Relaxed structures: SrBiO2Cl

Films of SrBiO2Cl with (010) faces were cut to different thicknesses. Each has the bulk's composition, and bare surfaces. Indices refer to the conventional cell of the ordered crystal (P21/m). The in-plane lattice was held at the bulk's, and all atoms relaxed.

SrBiO2Cl (P21/m), relaxed in r2SCAN+D4:
{"group": "P2_1/m", "cell": {"a": 6.738, "b": 4.237, "c": 7.863, "beta": 105.21}, "sites": [["Bi", "2e", 0.1685, 0.75, 0.9138], ["Cl", "2e", 0.4312, 0.25, 0.6875], ["O", "2e", 0.0071, 0.25, 0.3445], ["O", "2e", 0.0393, 0.25, 0.9142], ["Sr", "2e", 0.1848, 0.75, 0.4242]]}

The (010) surface of SrBiO2Cl (P21/m), 4.2 Å film, relaxed in HSE06:
10
Lattice="7.8891 -0.0083 0 -1.7854 6.6256 0 0 0 15.1121" pbc="T T F"
Cl 4.48 2.872 6.38
O 5.385 6.454 6.414
O 0.861 6.275 6.616
Sr 3.095 5.366 6.726
Bi -0.836 5.334 7.195
Bi 6.939 1.283 7.917
Sr 3.009 1.252 8.386
O 5.242 0.342 8.496
O 0.719 0.163 8.699
Cl 1.624 3.745 8.732

The (010) surface of SrBiO2Cl (P21/m), 4.2 Å film, relaxed in PBEsol:
10
Lattice="7.8327 0 0 -1.7657 6.4721 0 0 0 15.1121" pbc="T T F"
O 5.324 6.374 6.394
Cl 4.546 2.813 6.497
O 0.896 6.205 6.559
Sr 3.095 5.267 6.696
Bi -0.805 5.203 7.106
Bi 6.872 1.269 8.006
Sr 2.972 1.205 8.416
O 5.171 0.267 8.553
Cl 1.521 3.66 8.615
O 0.743 0.098 8.718

The (010) surface of SrBiO2Cl (P21/m), 4.2 Å film, relaxed in r2SCAN:
10
Lattice="7.884 0.0061 0 -1.7723 6.5633 0 0 0 15.1121" pbc="T T F"
Cl 4.499 2.828 6.404
O 5.385 6.44 6.399
O 0.876 6.257 6.59
Sr 3.111 5.34 6.685
Bi -0.819 5.278 7.152
Bi 6.93 1.291 7.96
Sr 3.001 1.23 8.427
O 5.236 0.312 8.522
O 0.727 0.129 8.713
Cl 1.613 3.742 8.708

The (010) surface of SrBiO2Cl (P21/m), 4.2 Å film, relaxed in r2SCAN+D4:
10
Lattice="7.8624 0.0031 0 -1.77 6.5015 0 0 0 15.1121" pbc="T T F"
Cl 4.491 2.788 6.409
O 5.369 6.399 6.395
O 0.87 6.214 6.58
Sr 3.101 5.299 6.664
Bi -0.82 5.221 7.13
Bi 6.912 1.284 7.982
Sr 2.992 1.205 8.449
O 5.223 0.291 8.532
O 0.724 0.105 8.717
Cl 1.601 3.716 8.704

The (010) surface of SrBiO2Cl (P21/m), 6.3 Å film, relaxed in HSE06:
15
Lattice="7.8891 -0.0083 0 -1.7854 6.6256 0 0 0 17.2242" pbc="T T F"
Sr 3.133 5.612 6.527
O 0.901 6.568 6.488
O 7.195 0.038 6.593
Cl 4.519 3.083 6.602
Bi -0.771 5.433 6.615
O 5.136 0.081 8.612
Bi 6.994 0.981 8.612
Sr 3.015 1.321 8.612
Cl 1.403 3.799 8.612
O -0.937 6.116 8.612
O 7.195 0.038 10.631
Cl 4.519 3.083 10.622
Bi -0.771 5.433 10.609
Sr 3.133 5.612 10.697
O 0.901 6.568 10.736

The (010) surface of SrBiO2Cl (P21/m), 6.3 Å film, relaxed in PBEsol:
15
Lattice="7.8327 0 0 -1.7657 6.4721 0 0 0 17.2242" pbc="T T F"
Sr 3.128 5.456 6.53
O 0.927 6.422 6.459
O 7.108 0.085 6.57
Bi -0.774 5.297 6.621
Cl 4.587 2.984 6.713
O 5.058 0.032 8.612
Bi 6.886 1.038 8.612
Sr 2.967 1.263 8.612
Cl 1.344 3.7 8.612
O -0.908 6.058 8.612
Cl 4.587 2.984 10.512
Bi -0.774 5.297 10.604
O 7.108 0.085 10.654
Sr 3.128 5.456 10.694
O 0.927 6.422 10.766

The (010) surface of SrBiO2Cl (P21/m), 6.3 Å film, relaxed in r2SCAN:
15
Lattice="7.884 0.0061 0 -1.7723 6.5633 0 0 0 17.2242" pbc="T T F"
Sr 3.142 5.556 6.516
O 0.909 6.522 6.472
O 7.176 0.068 6.578
Cl 4.565 3.027 6.644
Bi -0.767 5.375 6.609
O 5.122 0.073 8.612
Bi 6.966 1.018 8.612
Sr 2.993 1.303 8.612
Cl 1.427 3.798 8.612
O -0.924 6.078 8.612
O 7.176 0.068 10.646
Cl 4.565 3.027 10.581
Bi -0.767 5.375 10.615
Sr 3.142 5.556 10.708
O 0.909 6.522 10.753

The (010) surface of SrBiO2Cl (P21/m), 6.3 Å film, relaxed in r2SCAN+D4:
15
Lattice="7.8624 0.0031 0 -1.77 6.5015 0 0 0 17.2242" pbc="T T F"
Sr 3.134 5.507 6.508
O 0.903 6.463 6.47
O 7.159 0.081 6.57
Bi -0.774 5.316 6.605
Cl 4.565 2.985 6.651
O 5.11 0.06 8.612
Bi 6.945 1.022 8.612
Sr 2.981 1.282 8.612
Cl 1.417 3.758 8.612
O -0.936 6.013 8.612
Cl 4.565 2.985 10.573
Bi -0.774 5.316 10.619
O 7.159 0.081 10.655
Sr 3.134 5.507 10.716
O 0.903 6.463 10.755

The (010) surface of SrBiO2Cl (P21/m), 8.4 Å film, relaxed in HSE06:
20
Lattice="7.8891 -0.0083 0 -1.7854 6.6256 0 0 0 19.3363" pbc="T T F"
Cl 4.481 2.681 6.464
O 0.841 6.153 6.528
O 5.361 6.253 6.547
Sr 3.076 5.203 6.597
Bi -0.817 5.066 6.937
Bi 6.909 0.882 8.318
Sr 2.985 1.069 8.457
O 3.358 6.485 8.59
Cl 1.456 3.59 8.724
O -1.025 6.18 8.74
O 7.128 0.437 10.596
Cl 4.647 3.027 10.612
O 2.746 0.132 10.746
Sr 3.119 5.549 10.879
Bi -0.805 5.735 11.018
Bi 6.921 1.551 12.399
Sr 3.028 1.414 12.739
O 0.743 0.364 12.79
O 5.262 0.464 12.808
Cl 1.622 3.936 12.873

The (010) surface of SrBiO2Cl (P21/m), 8.4 Å film, relaxed in PBEsol:
20
Lattice="7.8327 0 0 -1.7657 6.4721 0 0 0 19.3363" pbc="T T F"
O 0.883 6.111 6.494
O 5.318 6.219 6.517
Cl 4.57 2.678 6.604
Sr 3.083 5.145 6.585
Bi -0.791 5.001 6.885
Bi 6.843 0.954 8.35
Sr 2.957 1.078 8.488
O 3.318 6.348 8.595
Cl 1.42 3.562 8.692
O -0.988 6.074 8.73
O 7.055 0.398 10.607
Cl 4.647 2.91 10.645
O 2.749 0.124 10.741
Sr 3.11 5.394 10.848
Bi -0.776 5.518 10.987
Bi 6.858 1.471 12.451
Cl 1.497 3.795 12.732
O 0.749 0.253 12.819
O 5.185 0.361 12.842
Sr 2.984 1.327 12.751

The (010) surface of SrBiO2Cl (P21/m), 8.4 Å film, relaxed in r2SCAN:
20
Lattice="7.884 0.0061 0 -1.7723 6.5633 0 0 0 19.3363" pbc="T T F"
Cl 4.495 2.664 6.476
O 0.851 6.138 6.51
O 5.366 6.247 6.53
Sr 3.088 5.197 6.568
Bi -0.806 5.029 6.916
Bi 6.898 0.929 8.33
Sr 2.973 1.085 8.477
O 3.363 6.444 8.585
O -1.006 6.133 8.738
Cl 1.459 3.614 8.763
O 7.118 0.436 10.599
Cl 4.653 2.955 10.573
O 2.749 0.125 10.751
Sr 3.138 5.484 10.86
Bi -0.786 5.64 11.007
Bi 6.918 1.54 12.42
O 0.745 0.322 12.807
O 5.261 0.431 12.826
Sr 3.023 1.372 12.768
Cl 1.616 3.906 12.86

The (010) surface of SrBiO2Cl (P21/m), 8.4 Å film, relaxed in r2SCAN+D4:
20
Lattice="7.8624 0.0031 0 -1.77 6.5015 0 0 0 19.3363" pbc="T T F"
Cl 4.481 2.624 6.471
O 0.842 6.077 6.507
O 5.351 6.195 6.526
Sr 3.078 5.154 6.558
Bi -0.813 4.967 6.916
Bi 6.88 0.933 8.333
Sr 2.96 1.073 8.482
O 3.352 6.379 8.584
O -1.009 6.068 8.739
Cl 1.44 3.581 8.787
Cl 4.652 2.923 10.549
O 7.101 0.436 10.598
O 2.741 0.126 10.752
Sr 3.132 5.432 10.855
Bi -0.788 5.572 11.003
Bi 6.905 1.538 12.42
O 0.741 0.31 12.81
O 5.25 0.428 12.829
Sr 3.014 1.351 12.778
Cl 1.611 3.881 12.866
